Crystal record: Sc2AuIn8 (P4/mmm)

This crystal was modelled from Sc2NiIn8 (P4/mmm) by replacing Ni by Au.

r2SCAN: meta-GGA DFT (our DFT code), gave the structure
HSE06: hybrid DFT (our DFT code), relaxed for itself
PBEsol: plane-wave DFT (our DFT code), relaxed for itself
MACE-MPA-0: machine-learned potential, relaxed for itself

Computing times, on virtual CPUs of a shared AMD EPYC server
Method | k-points | One run
r2SCAN (our DFT code) | 7×7×3 | 57 s on 1 CPU
r2SCAN (VASP) | 7×7×3 | not given
PBEsol (our DFT code) | 7×7×3 | 29 s on 1 CPU
r2SCAN+rVV10 (our DFT code) | 7×7×3 | 35 s on 1 CPU
HSE06 (our DFT code) | 7×7×3 | 59 s on 8 CPUs
MACE-MPA-0 | n/a | under 1 s on 1 CPU
One run is the wall time to compute the 11-atom cell from scratch, at fixed geometry with those k-points, plus any analysis of its bands, orbitals and charges, which differs between methods.

HSE06 tends to make a metal's bands too wide and its moments too large, so a GGA is often nearer to measurement. The density of states is a broadened average over interpolated bands, and can be 20% or more from the value at the Fermi level itself.

The crystal is tetragonal (P4/mmm). Its primitive cell in POSCAR format:
Sc2AuIn8
1.0
4.639 0 0
0 4.639 0
0 0 11.808
Sc Au In
2 1 8
Direct
0 0 0.3175
0 0 0.6825
0 0 0
0 0.5 0.5
0.5 0 0.5
0.5 0.5 0.3143
0.5 0.5 0.6857
0 0.5 0.1368
0 0.5 0.8632
0.5 0 0.1368
0.5 0 0.8632

At 0 K, PBEsol finds no imaginary vibration at the zone centre.

Formation energy (eV/atom): r2SCAN gives −0.323, HSE06 gives −0.292, PBEsol gives −0.286, MACE-MPA-0 gives −0.246
Volume per atom (Å³): r2SCAN gives 23.10, HSE06 gives 23.22, PBEsol gives 22.55, MACE-MPA-0 gives 23.93
Bulk modulus (GPa): PBEsol gives 68, MACE-MPA-0 gives 61
Density of states within 0.4 eV of E_F (states/eV per atom): r2SCAN gives 0.41, HSE06 gives 0.36, PBEsol gives 0.44
Highest phonon at Γ (cm⁻¹): PBEsol gives 178, MACE-MPA-0 gives 162

It has no band gap in r2SCAN, and the states at the Fermi level are mainly In p and Sc d. It has none in HSE06 either.